Computed properties of Co3AlCu2 (Amm2)

This crystal was built from Co3AgCu2 (Amm2; itself made from Cu by substitution) by replacing Ag by Ni, then replacing Ni by Al.

Structure relaxed by PBEsol in our DFT code. Also run on that structure: the hybrid HSE06 (our DFT code) and r2SCAN (GPAW). Relaxed separately: the machine-learned potential MACE-MPA-0.

Computing times, on virtual CPUs of a shared AMD EPYC server
Method | k-points | One run
PBEsol (our DFT code) | 11×11×11 | 2.9 min on 1 CPU
r2SCAN (GPAW) | 11×11×11 | not given
HSE06 (our DFT code) | 9×9×9 | 3.5 min on 12 CPUs
MACE-MPA-0 | n/a | under 1 s on 1 CPU
PBEsol+DMFT (w2dynamics) | 10×10×10 | not given
One run is the wall time to compute the 6-atom cell from scratch, at fixed geometry with those k-points, plus any analysis of its bands, orbitals and charges, which differs between methods. DMFT's k-points and times are for primitive cells, which can have fewer atoms, and one run covers its bands and all the iterations of its loop.

HSE06 tends to make a metal's bands too wide and its moments too large, so a GGA is often nearer to measurement. The density of states is a broadened average over interpolated bands, and can be 20% or more from the value at the Fermi level itself. Bulk Co3AlCu2 was computed with parallel spins. At its relaxed geometry under PBEsol, one antiparallel start ends within 15 meV per magnetic atom, so the true order is left open.

The crystal is orthorhombic (Amm2). Its primitive cell in POSCAR format:
Co3AlCu2
1.0
3.579 0 0
0 1.767 5.2854
0 -1.767 5.2854
Co Cu Al
3 2 1
Direct
0 0.9943 0.9943
0.5 0.4963 0.4963
0.5 0.8437 0.8437
0 0.6653 0.6653
0 0.3354 0.3354
0.5 0.165 0.165

Property | Method and value
Formation energy (eV/atom) | PBEsol gives −0.058, MACE-MPA-0 gives −0.056
Spin moment per atom (μB) | PBEsol gives 0.66, HSE06 gives 0.89, r2SCAN gives 0.85
Volume per atom (Å³) | PBEsol gives 11.14, MACE-MPA-0 gives 11.62
Bulk modulus (GPa) | MACE-MPA-0 gives 144
Density of states at E_F (states/eV per atom) | PBEsol gives 1.07, HSE06 gives 0.34, r2SCAN gives 0.63

It has no band gap in PBEsol, and the states at the Fermi level are mainly Co d. It has none in HSE06 either. The force field EAM disagrees on the bulk modulus, giving 101 GPa. Dynamical mean-field theory (PBEsol+DMFT in w2dynamics; U = 7.3 eV and J = 0.88 eV on Co d) describes the paramagnet at 600 K. Such results depend on U and J. The paramagnet is a Fermi liquid. It has a mass enhancement of 2.3 and unscreened d moments of up to 0.8 μB.

At 0 K, MACE-MPA-0 finds no imaginary vibration in a supercell of 48 atoms.